Hf4ZrVN4 (Cm)

This crystal was built from Hf2TiN2 (C2/m) by replacing 50% of the Ti by V in an ordered pattern, then replacing Ti by Zr.

Structure relaxed by r2SCAN in our DFT code. Relaxed separately: the hybrid HSE06 (our DFT code) and the machine-learned potential MACE-MPA-0.

Computing times, on virtual CPUs of a shared AMD EPYC server
Method | k-points | One run
r2SCAN (our DFT code) | 8×8×6 | 3.2 min on 1 CPU
r2SCAN (VASP) | 8×8×6 | not given
v2-sregTM (VASP) | 8×8×6 | not given
r2SCAN (our DFT code, second run) | 8×8×6 | 98 s on 1 CPU
HSE06 (our DFT code) | 8×8×6 | 1.9 min on 8 CPUs
MACE-MPA-0 | n/a | under 1 s on 1 CPU
PBEsol+DMFT (w2dynamics) | 8×8×6 | not given
One run is the wall time to compute the 10-atom cell from scratch, at fixed geometry with those k-points, plus any analysis of its bands, orbitals and charges, which differs between methods. DMFT's k-points and times are for primitive cells, which can have fewer atoms, and one run covers its bands and all the iterations of its loop.

HSE06 tends to make a metal's bands too wide and its moments too large, so a GGA is often nearer to measurement. The density of states is a broadened average over interpolated bands, and can be 20% or more from the value at the Fermi level itself.

The crystal is monoclinic (Cm). Its primitive cell in POSCAR format:
Hf4ZrVN4
1.0
5.0283 -2.2844 0.048
5.0283 2.2844 0.048
-2.4188 0 5.7923
N V Zr Hf
4 1 1 4
Direct
0.1703 0.1703 0.0919
0.8365 0.8365 0.9235
0.49 0.49 0.7517
0.4989 0.4989 0.2386
0.3542 0.3542 0.3997
0.6504 0.6504 0.591
0.0118 0.0118 0.2568
0.9874 0.9874 0.7418
0.3304 0.3304 0.9116
0.6702 0.6702 0.0935

Formation energy (eV/atom): r2SCAN gives −1.480, HSE06 gives −1.397, MACE-MPA-0 gives −1.382
Volume per atom (Å³): r2SCAN gives 13.36, HSE06 gives 13.31, MACE-MPA-0 gives 13.49
Bulk modulus (GPa): MACE-MPA-0 gives 193
Density of states at E_F (states/eV per atom): r2SCAN gives 0.47, HSE06 gives 0.35

It has no band gap in r2SCAN, and the states at the Fermi level are mainly Hf d and V d. It has none in HSE06 either. Dynamical mean-field theory (PBEsol+DMFT in w2dynamics; U = 5.8 eV and J = 0.64 eV on V d; a static U of 6 eV on N p) describes the paramagnet at 600 K. Such results depend on U and J, and some true Mott insulators stay metals. The paramagnet is a Fermi liquid. It has a mass enhancement of 1.2 and no large unscreened d moment.

At 0 K, MACE-MPA-0 finds no imaginary vibration in a supercell of 80 atoms.